Relaxed structures: Zr6CoAs2

One point defect at a time was put into Zr6CoAs2: Zr vacancy (13-fold site); Zr interstitial; B interstitial. The perfect cell has 27 atoms. Its lattice was held, and the atoms relaxed.

Zr6CoAs2 (P31m), relaxed in r2SCAN:
{"group": "P31m", "cell": {"a": 7.509, "c": 3.568}, "sites": [["As", "2b", "1/3", "2/3", 0.5], ["Co", "1a", 0, 0, 0.0004], ["Zr", "3c", 0, 0.4133, 0.9999], ["Zr", "3c", 0, 0.754, 0.5]]}

Zr6CoAs2 (P31m), relaxed in PBEsol:
{"group": "P31m", "cell": {"a": 7.438, "c": 3.521}, "sites": [["As", "2b", "1/3", "2/3", 0.5001], ["Co", "1a", 0, 0, 0.9995], ["Zr", "3c", 0, 0.2475, 0.5], ["Zr", "3c", 0, 0.5858, 0.0001]]}

Zr6CoAs2 (P31m), relaxed in r2SCAN+rVV10:
{"group": "P31m", "cell": {"a": 7.49, "c": 3.553}, "sites": [["As", "2b", "1/3", "2/3", 0.5], ["Co", "1a", 0, 0, 0.9997], ["Zr", "3c", 0, 0.2463, 0.5], ["Zr", "3c", 0, 0.5867, 0.0001]]}

A neutral Zr vacancy (13-fold site) in Zr6CoAs2 (P31m), 27-atom cell, relaxed in r2SCAN:
26
Lattice="3.7543 -6.5027 -3.5678 -7.5086 0 -3.5678 3.7543 6.5027 -3.5678" pbc="T T T"
Zr -1.831 0 -8.894
Co 0.072 0 -7.191
Zr -1.532 -2.603 -7.123
Zr -1.532 2.603 -7.123
Zr 3.137 0 -7.018
Zr -2.764 -4.939 -5.467
Zr -2.764 4.939 -5.467
As -3.75 -2.231 -5.354
As -3.75 2.231 -5.354
As 0.013 -4.286 -5.34
As 3.765 -2.2 -5.346
Zr 0.896 -1.563 -5.321
Zr -1.952 0 -5.262
Zr 0.896 1.563 -5.321
As 3.765 2.2 -5.346
As 0.013 4.286 -5.34
Zr 3.139 0 -3.651
Zr 2.215 -3.819 -3.569
Zr -1.537 -2.735 -3.574
Zr -1.537 2.735 -3.574
Zr 2.215 3.819 -3.569
Co -0.092 0 -3.491
Zr -2 0 -1.865
Zr 0.944 -1.58 -1.733
Zr 0.944 1.58 -1.733
Co -0.085 0 -0.063

A neutral Zr vacancy (13-fold site) in Zr6CoAs2 (P31m), 27-atom cell, relaxed in PBEsol:
26
Lattice="3.7189 -6.4414 -3.5211 -7.4379 0 -3.5211 3.7189 6.4414 -3.5211" pbc="T T T"
Zr -1.83 0 -8.775
Co 0.048 0 -7.082
Zr -1.527 -2.586 -7.027
Zr 3.113 0 -6.96
Zr -1.527 2.586 -7.027
Zr -2.735 -4.882 -5.386
Zr -2.735 4.882 -5.386
As 0.012 -4.257 -5.286
As -3.717 -2.204 -5.269
As 3.731 -2.172 -5.276
Zr 0.901 -1.562 -5.262
Zr 0.901 1.562 -5.262
As -3.717 2.204 -5.269
As 3.731 2.172 -5.276
As 0.012 4.257 -5.286
Zr -1.945 0 -5.185
Zr 3.107 0 -3.578
Zr 2.189 -3.778 -3.526
Zr -1.515 -2.715 -3.525
Co -0.062 0 -3.459
Zr -1.515 2.715 -3.525
Zr 2.189 3.778 -3.526
Zr -1.977 0 -1.858
Zr 0.942 -1.576 -1.706
Zr 0.942 1.576 -1.706
Co -0.096 0 -0.055

A neutral Zr vacancy (13-fold site) in Zr6CoAs2 (P31m), 27-atom cell, relaxed in r2SCAN+rVV10:
26
Lattice="3.7452 -6.4869 -3.553 -7.4905 0 -3.553 3.7452 6.4869 -3.553" pbc="T T T"
Zr -1.829 0 -8.86
Co 0.07 0 -7.159
Zr -1.528 -2.594 -7.093
Zr -1.528 2.594 -7.093
Zr 3.128 0 -6.991
Zr -2.754 -4.927 -5.447
Zr -2.754 4.927 -5.447
As 0.012 -4.278 -5.322
As -3.741 -2.225 -5.328
As 3.757 -2.195 -5.323
Zr 0.895 -1.561 -5.297
Zr 0.895 1.561 -5.297
As -3.741 2.225 -5.328
As 3.757 2.195 -5.323
As 0.012 4.278 -5.322
Zr -1.954 0 -5.233
Zr 2.209 -3.811 -3.554
Zr -1.533 -2.73 -3.558
Zr 3.132 0 -3.634
Zr -1.533 2.73 -3.558
Zr 2.209 3.811 -3.554
Co -0.088 0 -3.475
Zr -2.001 0 -1.86
Zr 0.946 -1.579 -1.725
Zr 0.946 1.579 -1.725
Co -0.087 0 -0.067

A neutral Zr interstitial in Zr6CoAs2 (P31m), 27-atom cell, relaxed in r2SCAN:
28
Lattice="3.7543 -6.5027 -3.5678 -7.5086 0 -3.5678 3.7543 6.5027 -3.5678" pbc="T T T"
Zr 0.947 -1.469 -8.91
Zr -1.633 0.129 -8.763
Zr 2.69 0.384 -7.279
Zr -1.48 -2.489 -7.219
Co 0.132 0.334 -7.075
Zr -1.522 2.764 -7.099
Zr 4.182 -1.717 -6.384
Zr -3.052 -4.669 -5.703
As -0.255 -4.212 -5.544
As 3.705 2.108 -5.355
As -0.081 4.415 -5.448
Zr 0.985 -1.566 -5.331
Zr -1.717 0.122 -5.272
As -3.677 2.188 -5.338
As -3.543 -1.906 -5.209
Zr 0.905 1.793 -5.063
As 3.277 -2.684 -4.189
Zr 1.621 -4.517 -3.777
Zr -1.536 -2.725 -3.566
Zr -4.519 0.104 -3.629
Zr 3.242 0.099 -3.574
Zr 2.762 3.817 -3.614
Co 0.116 -0.01 -3.517
Zr -1.689 2.681 -3.517
Zr 1.153 -1.766 -2.06
Zr -1.825 -0.169 -1.91
Zr 0.947 1.696 -1.849
Co 0.02 -0.15 -0.234

A neutral Zr interstitial in Zr6CoAs2 (P31m), 27-atom cell, relaxed in PBEsol:
28
Lattice="3.7189 -6.4414 -3.5211 -7.4379 0 -3.5211 3.7189 6.4414 -3.5211" pbc="T T T"
Zr 0.939 -1.468 -8.805
Zr -1.675 0.101 -8.703
Zr 2.691 0.383 -7.199
Zr -1.442 -2.452 -7.115
Co 0.123 0.268 -6.981
Zr -1.515 2.727 -7.026
Zr 4.051 -1.75 -6.275
Zr -3.006 -4.631 -5.585
As -0.228 -4.178 -5.488
As -0.072 4.363 -5.392
Zr 1.005 -1.579 -5.263
As 3.684 2.093 -5.286
As -3.662 2.187 -5.279
Zr -1.707 0.121 -5.218
As -3.505 -1.89 -5.1
Zr 0.913 1.771 -5.037
As 3.282 -2.612 -3.999
Zr 1.64 -4.458 -3.732
Zr -4.483 0.112 -3.581
Zr 2.691 3.797 -3.587
Zr -1.486 -2.7 -3.524
Co 0.125 0.002 -3.481
Zr 3.203 0.118 -3.505
Zr -1.665 2.637 -3.524
Zr 1.139 -1.738 -2.018
Zr -1.83 -0.155 -1.899
Zr 0.929 1.702 -1.81
Co 0.014 -0.116 -0.232

A neutral Zr interstitial in Zr6CoAs2 (P31m), 27-atom cell, relaxed in r2SCAN+rVV10:
28
Lattice="3.7452 -6.4869 -3.553 -7.4905 0 -3.553 3.7452 6.4869 -3.553" pbc="T T T"
Zr 0.945 -1.468 -8.874
Zr -1.634 0.127 -8.729
Zr 2.69 0.377 -7.25
Zr -1.475 -2.481 -7.188
Zr -1.52 2.758 -7.074
Co 0.13 0.328 -7.046
Zr 4.17 -1.712 -6.353
Zr -3.041 -4.66 -5.672
As -0.251 -4.205 -5.523
As -0.078 4.404 -5.425
Zr 0.985 -1.565 -5.31
Zr -1.716 0.122 -5.252
As 3.697 2.103 -5.332
As -3.67 2.186 -5.317
As -3.536 -1.904 -5.185
Zr 0.903 1.788 -5.048
As 3.271 -2.674 -4.159
Zr 1.623 -4.508 -3.76
Zr -1.529 -2.718 -3.552
Zr -4.509 0.103 -3.615
Zr 3.231 0.1 -3.558
Zr 2.746 3.81 -3.604
Co 0.115 -0.009 -3.502
Zr -1.681 2.676 -3.506
Zr 1.15 -1.763 -2.05
Zr -1.826 -0.164 -1.906
Zr 0.945 1.695 -1.84
Co 0.018 -0.147 -0.235

A neutral B interstitial in Zr6CoAs2 (P31m), 27-atom cell, relaxed in r2SCAN:
28
Lattice="3.7543 -6.5027 -3.5678 -7.5086 0 -3.5678 3.7543 6.5027 -3.5678" pbc="T T T"
Zr 0.906 -1.559 -8.865
Zr -1.803 0.005 -8.865
Zr 0.956 1.655 -8.618
Co -3.345 -5.793 -7.117
Zr -1.608 -2.785 -7.086
Zr 3.186 -0.024 -7.094
Zr -1.614 2.747 -7.094
Co -0.02 -0.034 -7.03
As 3.782 -2.173 -5.36
Zr 0.956 -1.638 -5.37
Zr -1.896 0.009 -5.37
Zr 0.934 1.618 -5.395
As -3.773 2.189 -5.36
As 3.793 2.181 -5.374
As -0.008 4.375 -5.374
As 0.046 -4.336 -5.325
As -3.778 -2.128 -5.325
Co -0.022 -0.038 -3.69
Zr -1.53 -2.65 -3.577
Zr 3.126 -0.024 -3.629
Zr -1.584 2.696 -3.629
Zr 2.162 3.744 -3.612
B 3.256 5.64 -3.56
Zr 2.298 -3.833 -3.546
Zr -4.468 0.074 -3.546
Zr 0.934 1.617 -2.036
Zr 0.916 -1.553 -1.824
Zr -1.803 0.017 -1.824

A neutral B interstitial in Zr6CoAs2 (P31m), 27-atom cell, relaxed in PBEsol:
28
Lattice="3.7189 -6.4414 -3.5211 -7.4379 0 -3.5211 3.7189 6.4414 -3.5211" pbc="T T T"
Zr 0.899 -1.556 -8.753
Zr -1.797 0 -8.753
Zr 0.954 1.653 -8.496
Co -3.31 -5.734 -7.024
Zr -1.597 -2.766 -6.998
Zr 3.164 -0.025 -7.008
Zr -1.603 2.727 -7.008
Co -0.019 -0.032 -6.939
As 0.046 -4.291 -5.252
As -3.739 -2.106 -5.252
As 3.744 -2.149 -5.288
Zr 0.952 -1.629 -5.298
Zr -1.887 0.01 -5.298
Zr 0.93 1.611 -5.326
As -3.733 2.168 -5.288
As 3.76 2.157 -5.308
As -0.012 4.334 -5.308
Co -0.022 -0.038 -3.643
Zr 3.104 -0.023 -3.573
Zr -1.572 2.676 -3.573
Zr 2.132 3.692 -3.569
Zr 2.275 -3.788 -3.501
Zr -1.515 -2.623 -3.521
Zr -4.418 0.076 -3.501
B 3.22 5.578 -3.513
Zr 0.932 1.614 -2.02
Zr 0.911 -1.55 -1.797
Zr -1.797 0.014 -1.797

A neutral B interstitial in Zr6CoAs2 (P31m), 27-atom cell, relaxed in r2SCAN+rVV10:
28
Lattice="3.7452 -6.4869 -3.553 -7.4905 0 -3.553 3.7452 6.4869 -3.553" pbc="T T T"
Zr 0.905 -1.556 -8.827
Zr -1.8 0.005 -8.827
Zr 0.954 1.652 -8.581
Co -3.337 -5.779 -7.087
Zr -1.604 -2.778 -7.055
Zr 3.179 -0.024 -7.065
Zr -1.61 2.741 -7.065
Co -0.019 -0.033 -6.997
Zr 0.934 1.617 -5.373
As 3.785 2.175 -5.352
As -0.009 4.365 -5.352
As 0.046 -4.325 -5.303
As 3.773 -2.168 -5.337
As -3.768 -2.123 -5.303
Zr 0.956 -1.636 -5.347
Zr -1.895 0.01 -5.347
As -3.764 2.184 -5.337
Co -0.021 -0.037 -3.679
Zr -1.526 -2.643 -3.563
Zr 3.119 -0.023 -3.613
Zr -1.579 2.689 -3.613
Zr 2.155 3.732 -3.598
Zr 2.291 -3.823 -3.532
Zr -4.457 0.073 -3.532
B 3.247 5.624 -3.544
Zr 0.932 1.615 -2.028
Zr 0.916 -1.551 -1.818
Zr -1.801 0.017 -1.818
